Relaxed structures: SrFe2PAs

One point defect at a time was put into SrFe2PAs: Fe vacancy; Sr vacancy. The perfect cell has 25 atoms. Its lattice was held, and the atoms relaxed.

A neutral Fe vacancy in SrFe2PAs (I4mm), 25-atom cell, relaxed in r2SCAN:
24
Lattice="-1.9209 5.7626 -5.8067 -5.7626 -1.9209 5.8067 5.7626 1.9209 5.8067" pbc="T T T"
Fe 0.038 5.785 -3.018
As -1.922 5.663 -1.885
Sr -0.017 -0.005 0.039
Sr -3.832 3.83 -0.027
Sr -0.01 3.853 -0.027
P -1.938 1.93 1.752
P 1.921 1.921 1.764
P -1.904 5.754 1.752
P -5.777 1.923 1.861
P 1.935 5.76 1.861
Fe -1.959 0.016 2.79
Fe -3.858 1.933 2.804
Fe -0.012 1.878 2.795
Fe -1.921 3.842 2.781
Fe 1.883 3.819 2.788
Fe 0.016 5.75 2.804
As 3.843 3.941 3.922
As -3.842 0 4.083
As -0.025 3.816 4.066
As -3.816 3.867 4.066
Sr -1.904 1.926 5.846
Sr 1.921 1.921 5.786
Fe -1.909 0.043 8.601
Fe 0.039 1.905 8.596

A neutral Fe vacancy in SrFe2PAs (I4mm), 25-atom cell, relaxed in PBEsol:
24
Lattice="-1.9193 5.7579 -5.6143 -5.7579 -1.9193 5.6143 5.7579 1.9193 5.6143" pbc="T T T"
Fe 0.048 5.786 -2.918
As -1.923 5.618 -1.832
Sr -0.019 -0.003 0.034
Sr -3.828 3.826 -0.021
Sr -0.01 3.851 -0.021
P -1.943 1.93 1.66
P 1.919 1.919 1.677
P -1.895 5.747 1.66
P -5.799 1.921 1.799
P 1.961 5.756 1.799
Fe -1.97 0.024 2.695
Fe -3.859 1.934 2.714
Fe -0.016 1.871 2.703
Fe -1.919 3.839 2.692
Fe 1.871 3.811 2.696
Fe 0.021 5.743 2.714
As 3.842 3.978 3.782
As -3.839 0 3.987
As -0.027 3.807 3.966
As -3.812 3.87 3.966
Sr -1.9 1.922 5.649
Sr 1.919 1.919 5.589
Fe -1.903 0.048 8.317
Fe 0.051 1.895 8.309

A neutral Sr vacancy in SrFe2PAs (I4mm), 25-atom cell, relaxed in r2SCAN:
{"group": "I4", "cell": {"a": 8.59, "c": 11.613}, "sites": [["As", "2a", 0, 0, 0.1504], ["As", "8c", 0.0994, 0.2982, 0.6481], ["Fe", "4b", 0, 0.5, 0.0403], ["Fe", "8c", 0.0996, 0.8002, 0.5382], ["Fe", "8c", 0.0997, 0.8003, 0.0417], ["P", "2a", 0, 0, 0.4513], ["P", "8c", 0.0995, 0.2996, 0.9539], ["Sr", "8c", 0.1137, 0.306, 0.2991]]}

A neutral Sr vacancy in SrFe2PAs (I4mm), 25-atom cell, relaxed in PBEsol:
{"group": "I4", "cell": {"a": 8.583, "c": 11.229}, "sites": [["As", "2a", 0, 0, 0.1533], ["As", "8c", 0.099, 0.2971, 0.6512], ["Fe", "4b", 0, 0.5, 0.0406], ["Fe", "8c", 0.0997, 0.8002, 0.5376], ["Fe", "8c", 0.0999, 0.8001, 0.0422], ["P", "2a", 0, 0, 0.4479], ["P", "8c", 0.0992, 0.299, 0.951], ["Sr", "8c", 0.1094, 0.3049, 0.299]]}
